Computed properties of Ag2AuSn (Pmmn)

This crystal was built from Ag2NiSn (Pmmn; itself made from Ag3Sn by substitution) by replacing Ni by Au.

VASP relaxed the cell in PBEsol, with PBE PAW potentials (Ag, Sn_d, Au), a 450 eV cutoff, Gaussian smearing of 0.1 eV. A copy was also relaxed with the machine-learned potential PET-OMat-S.

Computing times, on virtual CPUs of a shared server
Method | k-points | One run
PBEsol (VASP) | 9×7×8 | 3.1 min on 4 CPUs
r2SCAN (VASP) | 9×7×8 | 4.5 min on 16 CPUs
PET-OMat-S | n/a | under 1 s on 1 CPU
One run is the wall time to compute the 8-atom cell from scratch, at fixed geometry with those k-points, plus any analysis of its bands, orbitals and charges, which differs between methods.

The density of states is a broadened average over interpolated bands, and can be 20% or more from the value at the Fermi level itself.

The crystal is orthorhombic (Pmmn). Its primitive cell in extended XYZ format, in Å:
8
Lattice="4.7633 0 0 0 5.8506 0 0 0 5.2406" pbc="T T T"
Au 2.382 0 3.516
Au 0 2.925 1.725
Ag 0 1.469 4.431
Ag 2.382 1.457 0.81
Ag 0 4.382 4.431
Ag 2.382 4.394 0.81
Sn 0 0 1.826
Sn 2.382 2.925 3.414

At 0 K, PET-OMat-S finds no imaginary vibration in a supercell of 64 atoms.

Property | Method and value
Formation energy (eV/atom) | PBEsol gives −0.091, PET-OMat-S gives −0.072
Volume per atom (Å³) | PBEsol gives 18.26, PET-OMat-S gives 19.46
Bulk modulus (GPa) | PET-OMat-S gives 77
Density of states at E_F (states/eV per atom) | PBEsol gives 0.29

It has no band gap in PBEsol.